Relaxed structures from a DFT study of H on N's site in Si3N4 (P63/m)

They can include metastable forms and reference structures, such as a clean host or a free molecule. Learned potentials proposed many of the starting structures, and made any amorphous part.

A periodic cell (HN47Si36), relaxed in HSE06:
84
Lattice="3.8028 -6.5866 5.8122 -7.6055 0 5.8122 -3.8028 -6.5866 -5.8122" pbc="T T T"
N -2.77 -8.738 -2.17
N -2.418 -4.606 -2.19
N -6.253 -6.394 -2.149
N -1.004 -11.172 -0.765
N -8.966 -6.82 -0.75
N -1.419 -1.955 -0.753
Si -3.527 -9.234 -0.692
N -5.132 -8.529 -0.703
N -1.384 -6.742 -0.729
Si -6.235 -5.419 -0.718
Si -1.579 -5.026 -0.73
N -4.817 -4.421 -0.736
Si -0.208 -10.875 0.726
H -0.003 -9.466 0.712
N -7.58 -8.766 0.746
N -2.61 -8.763 0.743
Si -5.991 -8.083 0.739
Si -8.965 -7.732 0.727
Si -1.149 -7.661 0.742
N -6.199 -6.36 0.738
N -2.414 -4.576 0.725
Si -4.016 -3.911 0.715
N -3.834 -2.195 0.697
Si -2.239 -1.531 0.721
Si -2.478 -12.065 2.195
Si -5.386 -11.635 2.178
N -1.01 -11.174 2.212
N -3.795 -10.952 2.178
Si -3.546 -9.232 2.169
N -5.153 -8.53 2.19
N -8.95 -6.818 2.206
N -1.415 -6.737 2.201
Si -6.223 -5.405 2.183
Si 1.395 -5.365 2.188
Si -9.161 -5.104 2.197
Si -1.58 -5.02 2.185
N -7.607 -4.361 2.179
N -4.812 -4.4 2.174
N 0.007 -4.339 2.185
Si 0.215 -2.628 2.182
N -1.379 -1.942 2.18
N -0.062 -8.802 3.532
N -6.209 -11.208 3.64
Si -0.218 -10.534 3.611
Si 1.532 -8.112 3.594
Si -1.416 -7.717 3.627
N 1.341 -6.39 3.595
N -6.187 -6.35 3.641
N -2.414 -4.58 3.639
Si -3.999 -3.891 3.62
N -3.794 -2.188 3.61
N -6.635 -2.115 3.601
Si -5.181 -1.155 3.607
Si -7.794 -10.513 3.665
N -7.601 -8.789 3.748
N -2.827 -8.723 3.66
Si -6.013 -8.082 3.652
Si -8.968 -7.733 3.664
Si -2.202 -1.518 3.653
Si -5.359 -11.696 5.074
N -3.806 -10.952 5.094
Si -3.662 -9.224 5.105
N -5.274 -8.545 5.141
N -1.407 -6.771 5.08
Si 1.328 -5.476 5.066
Si -6.204 -5.352 5.072
Si -1.582 -5.038 5.088
N 0.012 -4.364 5.097
N -7.601 -4.334 5.075
N -4.806 -4.342 5.074
Si -7.415 -2.618 5.07
N -6.202 -11.419 6.541
N -2.832 -8.715 6.537
Si -6.207 -7.958 6.536
Si -1.404 -7.726 6.528
N 1.353 -6.401 6.536
N -6.084 -6.234 6.532
N -2.423 -4.605 6.54
Si -3.999 -3.89 6.546
N -6.599 -2.121 6.529
N -5.293 -8.562 7.933
Si -3.665 -9.218 7.97
N -1.396 -6.775 7.978
N -4.803 -4.359 8.016

A periodic cell (HN47Si36, charge -1, net moment 1 μB), relaxed in HSE06:
84
Lattice="3.8028 -6.5866 5.8122 -7.6055 0 5.8122 -3.8028 -6.5866 -5.8122" pbc="T T T"
N -2.808 -8.757 -2.15
N -6.149 -6.358 -2.2
N -2.416 -4.598 -2.199
N -0.938 -11.096 -0.73
Si -3.632 -9.239 -0.692
N -5.229 -8.573 -0.732
N -8.966 -6.828 -0.734
N -1.455 -6.743 -0.742
Si -6.191 -5.424 -0.732
Si -1.585 -5.033 -0.737
N -4.793 -4.397 -0.745
N -1.375 -1.963 -0.724
H -0.953 -9.03 0.087
Si -0.055 -10.39 0.677
N -7.608 -8.796 0.744
Si -6.023 -8.112 0.746
Si -8.981 -7.753 0.741
Si -1.457 -7.734 0.69
N -6.167 -6.382 0.726
N -2.413 -4.589 0.725
Si -4.002 -3.901 0.719
N -3.798 -2.185 0.711
Si -2.205 -1.506 0.728
N -2.993 -8.602 0.776
N -0.99 -10.91 2.121
Si -2.376 -11.968 2.159
Si -5.367 -11.653 2.181
N -3.784 -10.96 2.183
Si -3.652 -9.227 2.212
N -5.256 -8.586 2.228
N -8.975 -6.833 2.212
N -1.45 -6.781 2.181
Si -6.204 -5.441 2.191
Si 1.397 -5.449 2.167
Si -9.164 -5.107 2.185
Si -1.581 -5.06 2.178
N -7.581 -4.403 2.191
N -4.799 -4.419 2.177
N 0.013 -4.394 2.186
Si -7.404 -2.678 2.189
Si 0.212 -2.679 2.196
N -1.372 -1.969 2.179
N -6.196 -11.223 3.635
Si -0.194 -10.476 3.593
N -0.003 -8.759 3.59
Si 1.601 -8.097 3.623
Si -1.401 -7.731 3.621
N -6.186 -6.385 3.649
N 1.402 -6.379 3.634
N -2.409 -4.606 3.639
Si -3.998 -3.914 3.634
N -6.582 -2.177 3.64
N -3.797 -2.197 3.608
Si -2.214 -1.506 3.622
Si -5.178 -1.168 3.624
Si -7.789 -10.536 3.652
N -7.617 -8.804 3.736
N -2.812 -8.74 3.653
Si -6.032 -8.116 3.696
Si -8.995 -7.76 3.678
Si -5.355 -11.694 5.088
N -3.775 -10.985 5.09
Si -3.618 -9.256 5.106
N -5.201 -8.581 5.129
N -1.408 -6.789 5.083
Si -6.212 -5.451 5.118
Si 1.418 -5.424 5.085
Si -1.568 -5.061 5.09
N -7.59 -4.385 5.093
N -4.807 -4.413 5.086
N 0.024 -4.381 5.105
Si -7.392 -2.671 5.093
N -6.186 -11.365 6.542
Si -1.384 -7.741 6.534
N -6.167 -6.404 6.549
N 1.419 -6.37 6.546
N -2.41 -4.619 6.542
Si -4.002 -3.926 6.545
N -2.781 -8.767 6.55
Si -6.216 -8.259 6.588
N -6.591 -2.168 6.551
N -5.171 -8.569 8.01
N -1.398 -6.795 7.988
N -4.8 -4.417 8.002

A periodic cell (HN47Si36, charge -2), relaxed in HSE06:
84
Lattice="3.8028 -6.5866 5.8122 -7.6055 0 5.8122 -3.8028 -6.5866 -5.8122" pbc="T T T"
N -6.164 -6.357 -2.193
N -2.417 -4.609 -2.199
N -2.802 -8.748 -2.148
N -0.909 -11.198 -0.757
Si -3.592 -9.217 -0.663
N -5.205 -8.558 -0.721
N -8.941 -6.845 -0.747
N -1.431 -6.745 -0.735
Si -6.199 -5.415 -0.73
Si -1.579 -5.045 -0.736
N -4.792 -4.403 -0.749
N -1.391 -1.952 -0.728
H -0.974 -9.179 0.051
Si -0.036 -10.435 0.653
N -7.599 -8.792 0.74
Si -6.015 -8.102 0.75
Si -1.235 -7.771 0.709
Si -8.973 -7.748 0.742
N -6.172 -6.372 0.729
N -2.407 -4.575 0.724
Si -4 -3.905 0.712
N -3.814 -2.186 0.71
Si -2.219 -1.506 0.727
N -2.916 -8.594 0.791
N -0.985 -10.953 2.121
Si -2.382 -11.97 2.159
Si -5.359 -11.645 2.182
N -3.78 -10.95 2.186
Si -3.628 -9.207 2.202
N -5.243 -8.571 2.227
N -8.945 -6.85 2.227
N -1.466 -6.756 2.202
Si -6.209 -5.429 2.195
Si 1.403 -5.436 2.152
Si -9.165 -5.129 2.184
Si -1.576 -5.056 2.182
N -7.59 -4.394 2.19
N -4.796 -4.415 2.175
N 0.015 -4.374 2.187
Si -7.456 -2.66 2.179
Si 0.214 -2.666 2.2
N -1.373 -1.954 2.179
N -6.182 -11.23 3.637
Si -0.196 -10.486 3.579
N -0.032 -8.764 3.596
Si 1.572 -8.095 3.611
Si -1.421 -7.714 3.621
N 1.368 -6.38 3.616
N -2.398 -4.577 3.645
Si -3.99 -3.905 3.63
N -6.605 -2.156 3.626
N -3.792 -2.192 3.597
Si -2.207 -1.501 3.632
Si -5.18 -1.172 3.612
Si -7.779 -10.55 3.661
N -7.609 -8.815 3.736
N -2.834 -8.725 3.672
Si -6.031 -8.107 3.701
Si -8.98 -7.765 3.698
N -6.181 -6.372 3.651
Si -5.351 -11.714 5.093
N -3.782 -10.977 5.096
Si -3.666 -9.238 5.116
N -5.252 -8.581 5.145
N -1.417 -6.777 5.09
Si -6.202 -5.432 5.126
Si 1.414 -5.44 5.074
Si -1.557 -5.044 5.091
N -7.591 -4.367 5.085
N -4.801 -4.383 5.077
N 0.037 -4.368 5.11
Si -7.405 -2.656 5.088
N -6.197 -11.48 6.543
Si -1.401 -7.737 6.532
N -6.11 -6.351 6.543
N 1.392 -6.375 6.546
N -2.404 -4.609 6.544
Si -3.998 -3.921 6.547
N -6.595 -2.149 6.548
N -2.807 -8.751 6.552
Si -6.396 -8.283 6.594
N -5.231 -8.579 7.999
N -1.399 -6.79 7.984
N -4.792 -4.4 8.007

A periodic cell (HN47Si36, charge -3, net moment 1 μB), relaxed in HSE06:
84
Lattice="3.8028 -6.5866 5.8122 -7.6055 0 5.8122 -3.8028 -6.5866 -5.8122" pbc="T T T"
N -2.818 -8.737 -2.181
N -6.247 -6.378 -2.191
N -2.421 -4.651 -2.188
N -5.23 -8.555 -0.754
N -8.995 -6.817 -0.757
N -4.809 -4.421 -0.764
N -1.042 -11.026 -0.743
Si -3.619 -9.231 -0.703
N -1.338 -6.842 -0.705
Si -6.232 -5.41 -0.75
Si -1.576 -5.14 -0.737
N -1.375 -1.93 -0.742
N -7.612 -8.764 0.708
N -2.915 -8.667 0.715
Si -6.021 -8.09 0.723
Si -1.044 -8.014 0.748
Si -8.995 -7.73 0.721
N -6.201 -6.363 0.712
N -2.42 -4.63 0.705
Si -4.004 -3.925 0.683
N -3.808 -2.203 0.718
Si -2.227 -1.501 0.703
Si -0.223 -10.226 0.754
H 0.646 -9.489 1.765
Si -3.619 -9.23 2.14
Si -9.229 -5.081 2.131
N -4.82 -4.409 2.145
Si -2.451 -12.001 2.161
Si -5.418 -11.649 2.17
N -1.057 -11.052 2.18
N -3.842 -10.969 2.168
N -5.227 -8.55 2.191
N -8.995 -6.81 2.185
N -1.398 -6.808 2.174
Si -6.241 -5.411 2.167
Si 1.408 -5.386 2.16
Si -1.58 -5.118 2.155
N -7.624 -4.377 2.163
N -0.009 -4.37 2.163
Si 0.198 -2.66 2.176
N -1.385 -1.941 2.159
N -6.246 -11.222 3.624
Si -0.197 -10.494 3.552
N -7.606 -8.772 3.645
N -2.8 -8.765 3.614
Si 1.584 -8.065 3.598
Si -1.395 -7.742 3.597
N -6.181 -6.347 3.623
N 1.378 -6.349 3.611
N -2.436 -4.615 3.603
Si -4.008 -3.897 3.592
N -6.581 -2.189 3.623
N -3.809 -2.188 3.574
Si -2.232 -1.502 3.611
Si -5.191 -1.161 3.607
Si -7.823 -10.488 3.682
N -0.004 -8.764 3.709
Si -6.022 -8.085 3.666
Si -8.991 -7.746 3.66
N -4.818 -4.333 5.045
Si -5.416 -11.672 5.088
N -3.817 -10.972 5.068
Si -3.63 -9.243 5.067
N -5.172 -8.506 5.092
N -1.448 -6.792 5.074
Si -6.197 -5.388 5.082
Si 1.369 -5.4 5.069
Si -1.609 -5.067 5.065
N -7.612 -4.378 5.071
N -0.035 -4.377 5.069
Si -7.412 -2.667 5.071
N -6.269 -11.338 6.499
N -2.779 -8.781 6.519
Si -1.392 -7.749 6.513
N 1.341 -6.377 6.519
N -5.998 -6.244 6.522
N -2.454 -4.62 6.523
Si -4.026 -3.891 6.533
N -6.6 -2.16 6.527
Si -6.217 -8.064 6.562
Si -3.621 -9.237 7.973
N -5.121 -8.438 7.997
N -1.437 -6.796 7.968
N -4.819 -4.333 8.008

A periodic cell (HN47Si36, charge -4), relaxed in HSE06:
84
Lattice="3.8028 -6.5866 5.8122 -7.6055 0 5.8122 -3.8028 -6.5866 -5.8122" pbc="T T T"
N -2.813 -8.736 -2.181
N -6.243 -6.378 -2.199
N -2.42 -4.642 -2.182
N -1.043 -11.031 -0.767
N -5.235 -8.558 -0.767
N -8.993 -6.817 -0.755
Si -6.224 -5.412 -0.756
N -4.801 -4.429 -0.76
Si -3.62 -9.231 -0.706
N -1.346 -6.837 -0.694
Si -1.573 -5.137 -0.734
N -1.371 -1.926 -0.747
Si -0.156 -10.139 0.693
N -7.612 -8.768 0.696
N -2.945 -8.653 0.71
Si -6.019 -8.096 0.714
Si -8.992 -7.729 0.726
N -6.195 -6.367 0.706
N -2.414 -4.608 0.706
Si -4.003 -3.918 0.684
N -3.806 -2.196 0.741
Si -2.225 -1.496 0.694
Si -1.055 -7.988 0.812
H 0.525 -9.4 1.851
Si -3.614 -9.234 2.136
Si -9.219 -5.097 2.149
N -4.813 -4.413 2.146
Si -2.422 -11.988 2.151
Si -5.41 -11.644 2.176
N -3.832 -10.974 2.163
N -1.033 -11.049 2.164
N -5.224 -8.555 2.176
N -8.985 -6.825 2.199
N -1.472 -6.768 2.222
Si -6.235 -5.417 2.165
Si -1.588 -5.09 2.169
N -7.613 -4.387 2.167
N -0.005 -4.37 2.164
Si 0.204 -2.663 2.178
N -1.381 -1.939 2.153
Si -0.202 -10.483 3.542
N -6.234 -11.222 3.631
N -7.596 -8.77 3.613
N -2.772 -8.792 3.6
Si 1.574 -8.074 3.582
Si -1.395 -7.739 3.611
N 1.372 -6.356 3.596
N -6.18 -6.348 3.615
N -2.432 -4.575 3.621
Si -4.013 -3.889 3.596
N -6.586 -2.186 3.616
N -3.816 -2.181 3.572
Si -2.235 -1.501 3.601
Si -5.199 -1.157 3.609
Si -7.815 -10.486 3.679
Si -6.004 -8.086 3.655
Si -8.977 -7.75 3.678
N -0.01 -8.759 3.79
N -5.109 -8.472 5.037
N -4.82 -4.338 5.043
Si -5.41 -11.668 5.107
N -3.806 -10.976 5.069
Si -3.615 -9.242 5.052
N -1.465 -6.784 5.087
Si -6.198 -5.409 5.091
Si 1.378 -5.403 5.053
Si -1.608 -5.058 5.072
N -7.608 -4.377 5.069
N -0.032 -4.38 5.066
Si -7.413 -2.668 5.066
N -6.246 -11.377 6.53
N -2.769 -8.795 6.521
Si -6.317 -8.223 6.525
Si -1.396 -7.749 6.519
N 1.343 -6.374 6.512
N -6.019 -6.277 6.509
N -2.45 -4.611 6.53
Si -4.03 -3.897 6.532
N -6.599 -2.159 6.526
Si -6.197 -5.411 7.943
Si -3.634 -9.246 7.965
N -5.15 -8.492 7.986
N -1.443 -6.792 7.971
N -4.816 -4.345 8.002

A periodic cell (HN47Si36, charge +2), relaxed in DD-RSH-CAM:
84
Lattice="3.8028 -6.5866 5.8122 -7.6055 0 5.8122 -3.8028 -6.5866 -5.8122" pbc="T T T"
N -2.804 -8.776 -2.179
N -6.205 -6.388 -2.179
N -2.43 -4.624 -2.182
Si -3.643 -9.284 -0.751
N -1.042 -11.013 -0.734
N -5.208 -8.568 -0.731
N -9.033 -6.797 -0.721
N -1.418 -6.806 -0.721
Si -6.219 -5.449 -0.729
Si -1.599 -5.056 -0.726
N -4.834 -4.397 -0.736
N -1.393 -1.969 -0.738
Si -0.258 -10.684 0.728
H -0.304 -8.915 0.724
N -7.619 -8.781 0.747
N -2.855 -8.779 0.721
Si -6.03 -8.111 0.726
Si -9.002 -7.75 0.727
Si -1.592 -7.673 0.722
N -6.189 -6.387 0.723
N -2.442 -4.637 0.723
Si -4.021 -3.915 0.72
N -3.815 -2.202 0.699
Si -2.225 -1.525 0.722
Si -2.464 -12.04 2.186
Si -5.417 -11.669 2.173
N -3.829 -10.991 2.18
N -1.04 -11.017 2.187
Si -3.638 -9.286 2.19
N -5.207 -8.56 2.194
N -9.029 -6.806 2.186
N -1.411 -6.808 2.164
Si -6.218 -5.443 2.167
Si 1.375 -5.382 2.21
Si -9.197 -5.085 2.189
Si -1.603 -5.056 2.178
N -7.611 -4.413 2.178
N -4.839 -4.397 2.17
N -0.015 -4.389 2.171
Si -7.335 -2.727 2.206
Si 0.188 -2.666 2.172
N -1.395 -1.977 2.173
N 0.009 -8.792 3.53
N -6.232 -11.2 3.637
Si -7.81 -10.5 3.639
Si -0.21 -10.508 3.631
N -2.771 -8.794 3.61
Si -6.032 -8.086 3.635
Si 1.585 -8.09 3.63
Si -9.011 -7.762 3.633
Si -1.381 -7.762 3.621
N -6.204 -6.371 3.635
N 1.393 -6.374 3.624
N -2.445 -4.638 3.623
Si -4.018 -3.907 3.621
N -6.575 -2.197 3.648
N -3.811 -2.197 3.627
Si -2.227 -1.525 3.626
Si -5.185 -1.16 3.636
N -7.611 -8.783 3.732
Si -5.395 -11.667 5.076
N -3.806 -10.999 5.089
Si -3.535 -9.316 5.061
N -5.112 -8.522 5.067
N -1.414 -6.814 5.069
Si -6.228 -5.382 5.051
Si 1.337 -5.446 5.087
Si -1.618 -5.087 5.079
N -7.62 -4.388 5.091
N -4.822 -4.399 5.079
N -0.028 -4.406 5.079
Si -7.409 -2.666 5.091
N -6.241 -11.178 6.54
N -2.816 -8.745 6.536
Si -5.426 -7.821 6.537
Si -1.38 -7.742 6.535
N 1.393 -6.384 6.538
N -6.145 -6.335 6.537
N -2.451 -4.64 6.533
Si -4.019 -3.904 6.536
N -6.605 -2.175 6.54
N -5.109 -8.519 8.006
N -1.425 -6.803 7.99
N -4.82 -4.394 8.002

A periodic cell (HN47Si36, charge +1, net moment 1 μB), relaxed in DD-RSH-CAM:
84
Lattice="3.8028 -6.5866 5.8122 -7.6055 0 5.8122 -3.8028 -6.5866 -5.8122" pbc="T T T"
N -2.806 -8.782 -2.176
N -6.168 -6.384 -2.196
N -2.415 -4.589 -2.204
N -1.003 -10.988 -0.71
Si -3.645 -9.276 -0.742
N -5.217 -8.577 -0.741
N -9 -6.825 -0.732
N -1.502 -6.76 -0.747
Si -6.191 -5.447 -0.738
Si -1.604 -5.031 -0.738
N -4.806 -4.397 -0.747
N -1.382 -1.98 -0.732
Si -0.132 -10.639 0.721
N -7.615 -8.801 0.745
N -2.908 -8.735 0.725
H -0.401 -8.56 0.724
Si -6.028 -8.122 0.721
Si -8.993 -7.766 0.728
Si -1.627 -7.619 0.725
N -6.17 -6.394 0.717
N -2.426 -4.595 0.721
Si -4.012 -3.903 0.72
N -3.806 -2.19 0.698
Si -2.213 -1.524 0.721
Si -2.422 -12.018 2.172
Si -5.396 -11.675 2.174
N -3.806 -10.991 2.178
N -1.003 -10.975 2.155
Si -3.642 -9.278 2.19
N -5.223 -8.581 2.192
N -9.006 -6.826 2.192
N -1.501 -6.753 2.191
Si -6.199 -5.452 2.172
Si 1.376 -5.439 2.188
Si -9.158 -5.106 2.196
Si -1.607 -5.026 2.188
N -7.583 -4.419 2.179
N -4.812 -4.416 2.174
N 0 -4.401 2.175
Si -7.36 -2.713 2.186
Si 0.202 -2.682 2.174
N -1.384 -1.986 2.17
N 0 -8.759 3.531
N -6.221 -11.221 3.636
Si -7.8 -10.509 3.639
Si -0.196 -10.48 3.613
N -2.786 -8.784 3.618
Si -6.027 -8.111 3.64
Si 1.599 -8.097 3.633
Si -9.017 -7.76 3.649
Si -1.405 -7.739 3.614
N -6.196 -6.393 3.633
N 1.422 -6.375 3.642
N -2.427 -4.597 3.646
Si -4.018 -3.919 3.637
N -6.581 -2.199 3.637
N -3.812 -2.206 3.62
Si -2.225 -1.53 3.617
Si -5.186 -1.175 3.626
N -7.618 -8.786 3.736
Si -5.353 -11.697 5.062
N -3.777 -11.005 5.078
Si -3.561 -9.299 5.075
N -5.148 -8.574 5.071
N -1.422 -6.807 5.073
Si -6.233 -5.446 5.081
Si 1.375 -5.429 5.094
Si -1.6 -5.08 5.087
N -7.606 -4.403 5.09
N -4.824 -4.436 5.094
N -0.007 -4.404 5.087
Si -7.398 -2.684 5.084
N -6.178 -11.296 6.534
N -2.779 -8.788 6.535
Si -5.871 -8.12 6.543
Si -1.387 -7.748 6.529
N -6.232 -6.435 6.543
N 1.428 -6.38 6.537
N -2.43 -4.634 6.541
Si -4.013 -3.929 6.542
N -6.599 -2.183 6.536
N -5.138 -8.564 8.012
N -1.417 -6.81 7.987
N -4.817 -4.427 8

A periodic cell (HN47Si36), relaxed in DD-RSH-CAM:
84
Lattice="3.8028 -6.5866 5.8122 -7.6055 0 5.8122 -3.8028 -6.5866 -5.8122" pbc="T T T"
N -2.776 -8.74 -2.171
N -6.251 -6.388 -2.15
N -2.414 -4.609 -2.192
N -0.999 -11.17 -0.765
N -1.421 -1.951 -0.751
Si -3.537 -9.235 -0.696
N -5.14 -8.528 -0.704
N -8.968 -6.825 -0.75
N -1.388 -6.743 -0.735
Si -6.23 -5.415 -0.718
Si -1.578 -5.028 -0.732
N -4.811 -4.42 -0.735
Si -0.203 -10.884 0.726
H 0.001 -9.475 0.713
N -7.581 -8.767 0.746
N -2.627 -8.764 0.742
Si -5.996 -8.079 0.739
Si -8.969 -7.738 0.726
Si -1.172 -7.653 0.741
N -6.198 -6.356 0.737
N -2.41 -4.578 0.724
Si -4.01 -3.91 0.715
N -3.833 -2.195 0.698
Si -2.241 -1.525 0.721
Si -2.474 -12.06 2.195
Si -5.385 -11.641 2.178
N -1.005 -11.173 2.212
N -3.796 -10.955 2.178
Si -3.556 -9.234 2.171
N -5.16 -8.528 2.189
N -8.953 -6.823 2.205
N -1.418 -6.738 2.206
Si -6.219 -5.4 2.183
Si 1.398 -5.359 2.189
Si -9.158 -5.11 2.195
Si -1.579 -5.022 2.186
N -7.606 -4.363 2.178
N -4.807 -4.398 2.175
N 0.007 -4.338 2.186
Si 0.209 -2.628 2.182
N -1.383 -1.939 2.18
N -0.059 -8.8 3.535
N -6.206 -11.212 3.641
Si -0.212 -10.533 3.611
Si 1.532 -8.105 3.596
Si -1.418 -7.721 3.629
N 1.344 -6.384 3.596
N -6.187 -6.344 3.641
N -2.411 -4.583 3.64
Si -3.994 -3.891 3.621
N -3.795 -2.188 3.611
N -6.636 -2.12 3.603
Si -5.183 -1.159 3.608
Si -7.789 -10.514 3.665
N -7.603 -8.789 3.745
N -2.829 -8.727 3.658
Si -6.017 -8.076 3.652
Si -8.973 -7.737 3.661
Si -2.206 -1.512 3.652
Si -5.357 -11.702 5.073
N -3.805 -10.954 5.093
Si -3.662 -9.227 5.104
N -5.27 -8.539 5.135
N -1.408 -6.776 5.082
Si 1.333 -5.471 5.067
Si -6.201 -5.346 5.072
Si -1.582 -5.044 5.088
N 0.01 -4.367 5.097
N -7.602 -4.335 5.075
N -4.801 -4.341 5.074
Si -7.42 -2.619 5.07
N -6.198 -11.423 6.54
N -2.833 -8.72 6.537
Si -6.187 -7.947 6.537
Si -1.406 -7.731 6.529
N 1.355 -6.396 6.536
N -6.086 -6.224 6.533
N -2.42 -4.609 6.541
Si -3.994 -3.89 6.547
N -6.603 -2.125 6.529
N -5.288 -8.555 7.94
Si -3.664 -9.221 7.97
N -1.397 -6.781 7.978
N -4.798 -4.358 8.016

A periodic cell (HN47Si36, charge -2), relaxed in DD-RSH-CAM:
84
Lattice="3.8028 -6.5866 5.8122 -7.6055 0 5.8122 -3.8028 -6.5866 -5.8122" pbc="T T T"
N -6.166 -6.354 -2.191
N -2.413 -4.612 -2.201
N -2.807 -8.75 -2.149
N -0.911 -11.19 -0.761
Si -3.6 -9.22 -0.667
N -5.209 -8.554 -0.721
N -8.945 -6.849 -0.747
N -1.434 -6.747 -0.741
Si -6.196 -5.411 -0.729
Si -1.578 -5.048 -0.737
N -4.788 -4.402 -0.746
N -1.394 -1.949 -0.726
H -0.971 -9.173 0.063
Si -0.036 -10.452 0.658
N -7.599 -8.791 0.74
Si -6.018 -8.097 0.749
Si -8.977 -7.753 0.741
Si -1.251 -7.764 0.706
N -6.172 -6.367 0.73
N -2.404 -4.579 0.724
Si -3.994 -3.905 0.714
N -3.813 -2.186 0.712
Si -2.222 -1.501 0.728
N -2.922 -8.607 0.788
N -0.984 -10.958 2.131
Si -2.383 -11.971 2.16
Si -5.359 -11.651 2.183
N -3.783 -10.953 2.186
Si -3.634 -9.211 2.201
N -5.245 -8.567 2.224
N -8.948 -6.854 2.224
N -1.467 -6.759 2.206
Si -6.205 -5.424 2.195
Si 1.406 -5.427 2.154
Si -9.161 -5.133 2.183
Si -1.575 -5.06 2.183
N -7.589 -4.395 2.19
N -4.791 -4.412 2.176
N 0.013 -4.373 2.188
Si -7.456 -2.661 2.18
Si 0.207 -2.665 2.2
N -1.378 -1.952 2.18
N -6.18 -11.233 3.637
Si -0.191 -10.486 3.583
N -0.03 -8.764 3.596
Si 1.571 -8.09 3.614
Si -1.422 -7.719 3.622
N 1.371 -6.375 3.616
N -2.396 -4.582 3.645
Si -3.984 -3.904 3.631
N -6.608 -2.159 3.628
N -3.793 -2.192 3.599
Si -2.21 -1.498 3.633
Si -5.183 -1.177 3.614
Si -7.774 -10.547 3.66
N -7.608 -8.812 3.734
N -2.835 -8.729 3.668
Si -6.032 -8.101 3.696
Si -8.984 -7.769 3.694
N -6.18 -6.366 3.651
Si -5.348 -11.72 5.092
N -3.782 -10.978 5.094
Si -3.665 -9.239 5.112
N -5.247 -8.577 5.134
N -1.417 -6.783 5.091
Si -6.199 -5.423 5.124
Si 1.416 -5.435 5.073
Si -1.557 -5.051 5.091
N -7.593 -4.365 5.084
N -4.796 -4.38 5.077
N 0.034 -4.371 5.108
Si -7.41 -2.655 5.088
N -6.187 -11.48 6.542
Si -1.403 -7.742 6.532
N 1.393 -6.371 6.545
N -6.113 -6.335 6.543
N -2.401 -4.613 6.544
Si -3.992 -3.92 6.547
N -6.6 -2.152 6.548
N -2.811 -8.755 6.551
Si -6.373 -8.273 6.592
N -5.228 -8.576 8.006
N -1.401 -6.797 7.985
N -4.787 -4.396 8.007

A periodic cell (HN47Si36, charge -3, net moment 1 μB), relaxed in DD-RSH-CAM:
84
Lattice="3.8028 -6.5866 5.8122 -7.6055 0 5.8122 -3.8028 -6.5866 -5.8122" pbc="T T T"
N -2.823 -8.74 -2.182
N -6.245 -6.375 -2.188
N -2.418 -4.652 -2.192
N -5.235 -8.552 -0.754
N -8.996 -6.822 -0.757
N -4.806 -4.419 -0.76
N -1.04 -11.027 -0.75
Si -3.627 -9.234 -0.705
N -1.343 -6.84 -0.717
Si -6.228 -5.407 -0.748
Si -1.575 -5.138 -0.739
N -1.38 -1.927 -0.74
N -7.612 -8.764 0.708
N -2.925 -8.68 0.714
Si -6.024 -8.085 0.723
Si -1.059 -8.001 0.745
Si -8.998 -7.736 0.72
N -6.201 -6.359 0.713
N -2.417 -4.631 0.705
Si -3.999 -3.925 0.686
N -3.808 -2.202 0.718
Si -2.23 -1.496 0.704
Si -0.223 -10.243 0.756
H 0.644 -9.491 1.754
Si -3.627 -9.233 2.141
Si -9.223 -5.086 2.131
N -4.814 -4.406 2.147
Si -2.449 -12 2.163
Si -5.416 -11.655 2.171
N -1.056 -11.053 2.187
N -3.842 -10.972 2.169
N -5.232 -8.546 2.19
N -8.996 -6.816 2.183
N -1.401 -6.807 2.182
Si -6.236 -5.406 2.168
Si 1.411 -5.379 2.161
Si -1.579 -5.118 2.157
N -7.621 -4.377 2.163
N -0.009 -4.369 2.164
Si 0.191 -2.659 2.176
N -1.39 -1.938 2.161
N -6.241 -11.225 3.624
Si -0.194 -10.495 3.556
N -7.607 -8.772 3.645
N -2.804 -8.766 3.612
Si 1.583 -8.062 3.601
Si -1.398 -7.745 3.6
N -6.181 -6.342 3.623
N 1.38 -6.346 3.61
N -2.433 -4.617 3.606
Si -4.002 -3.897 3.595
N -6.585 -2.189 3.624
N -3.81 -2.188 3.576
Si -2.236 -1.498 3.612
Si -5.194 -1.165 3.609
Si -7.817 -10.489 3.679
N -0.005 -8.764 3.704
Si -6.025 -8.08 3.662
Si -8.994 -7.751 3.656
N -4.812 -4.332 5.047
Si -5.411 -11.678 5.087
N -3.814 -10.972 5.068
Si -3.631 -9.243 5.065
N -5.17 -8.503 5.083
N -1.447 -6.797 5.076
Si -6.194 -5.381 5.081
Si 1.372 -5.399 5.067
Si -1.607 -5.072 5.066
N -7.612 -4.376 5.07
N -0.035 -4.381 5.069
Si -7.418 -2.665 5.071
N -6.256 -11.341 6.499
N -2.784 -8.782 6.52
Si -1.396 -7.753 6.514
N 1.344 -6.373 6.519
N -6.003 -6.233 6.522
N -2.45 -4.623 6.524
Si -4.019 -3.891 6.533
N -6.605 -2.163 6.528
Si -6.199 -8.053 6.56
Si -3.623 -9.237 7.974
N -5.123 -8.44 8.002
N -1.436 -6.802 7.969
N -4.813 -4.333 8.006
